Relaxed structures: HfZrSe4

The crystal structure of HfZrSe4 was changed from R-3m to Cmmm or P21/c. The composition was held, and the atoms and the lattice relaxed within each structure's symmetry.

HfZrSe4 (Cmmm), unstable to distortion according to a learned potential, relaxed in PBEsol (GPAW):
{"group": "Cmmm", "cell": {"a": 9.012, "b": 9.023, "c": 3.777}, "sites": [["Hf", "2b", 0, 0.5, 0], ["Se", "4g", 0.202, 0, 0], ["Se", "4j", 0, 0.3005, 0.5], ["Zr", "2d", 0, 0, 0.5]]}
